Relaxed structures: Sr2RhCoSi2

In Sr2RhCoSi2, every Co atom was replaced by Fe, Ni or Pt. Each began in the structure of Sr2RhCoSi2, and the atoms and the lattice relaxed within its symmetry.

Sr2RhCoSi2 (P-4m2), relaxed in vdW-DF3-opt2 (Quantum ESPRESSO):
{"group": "P-4m2", "cell": {"a": 3.987, "c": 8.64}, "sites": [["Co", "1a", 0, 0, 0], ["Rh", "1b", 0.5, 0.5, 0], ["Si", "2g", 0, 0.5, 0.8602], ["Sr", "2g", 0, 0.5, 0.3105]]}

Sr2RhFeSi2 (P-4m2), relaxed in vdW-DF3-opt2 (Quantum ESPRESSO):
{"group": "P-4m2", "cell": {"a": 4.088, "c": 8.22}, "sites": [["Fe", "1a", 0, 0, 0], ["Rh", "1b", 0.5, 0.5, 0], ["Si", "2g", 0, 0.5, 0.862], ["Sr", "2g", 0, 0.5, 0.3075]]}

Sr2RhNiSi2 (P-4m2), relaxed in PBEsol (Quantum ESPRESSO):
{"group": "P-4m2", "cell": {"a": 3.933, "c": 8.776}, "sites": [["Ni", "1a", 0, 0, 0], ["Rh", "1b", 0.5, 0.5, 0], ["Si", "2g", 0, 0.5, 0.8555], ["Sr", "2g", 0, 0.5, 0.311]]}

Sr2RhNiSi2 (P-4m2), relaxed in vdW-DF3-opt2 (Quantum ESPRESSO):
{"group": "P-4m2", "cell": {"a": 3.964, "c": 8.736}, "sites": [["Ni", "1a", 0, 0, 0], ["Rh", "1b", 0.5, 0.5, 0], ["Si", "2g", 0, 0.5, 0.8542], ["Sr", "2g", 0, 0.5, 0.313]]}

Sr2RhPtSi2 (P-4m2), relaxed in PBEsol (Quantum ESPRESSO):
{"group": "P-4m2", "cell": {"a": 4.012, "c": 8.599}, "sites": [["Pt", "1a", 0, 0, 0], ["Rh", "1b", 0.5, 0.5, 0], ["Si", "2g", 0, 0.5, 0.8428], ["Sr", "2g", 0, 0.5, 0.316]]}

Sr2RhPtSi2 (P-4m2), relaxed in vdW-DF3-opt2 (Quantum ESPRESSO):
{"group": "P-4m2", "cell": {"a": 4.046, "c": 8.487}, "sites": [["Pt", "1a", 0, 0, 0], ["Rh", "1b", 0.5, 0.5, 0], ["Si", "2g", 0, 0.5, 0.8392], ["Sr", "2g", 0, 0.5, 0.3195]]}

Sr2RhPtSi2 (P-4m2), held on the lattice of Sr2RhCoSi2, relaxed in r2SCAN (VASP):
{"group": "P-4m2", "cell": {"a": 3.985, "c": 9.07}, "sites": [["Pt", "1a", 0, 0, 0], ["Rh", "1b", 0.5, 0.5, 0], ["Si", "2g", 0, 0.5, 0.8513], ["Sr", "2g", 0, 0.5, 0.3114]]}

Sr2RhPtSi2 (P-4m2), held on the lattice of Sr2RhCoSi2, relaxed in PBEsol (Quantum ESPRESSO):
{"group": "P-4m2", "cell": {"a": 3.963, "c": 8.688}, "sites": [["Pt", "1a", 0, 0, 0], ["Rh", "1b", 0.5, 0.5, 0], ["Si", "2g", 0, 0.5, 0.843], ["Sr", "2g", 0, 0.5, 0.3174]]}

Sr2RhPtSi2 (P-4m2), held on the lattice of Sr2RhCoSi2, relaxed in vdW-DF3-opt2 (Quantum ESPRESSO):
{"group": "P-4m2", "cell": {"a": 3.988, "c": 8.633}, "sites": [["Pt", "1a", 0, 0, 0], ["Rh", "1b", 0.5, 0.5, 0], ["Si", "2g", 0, 0.5, 0.8404], ["Sr", "2g", 0, 0.5, 0.3202]]}
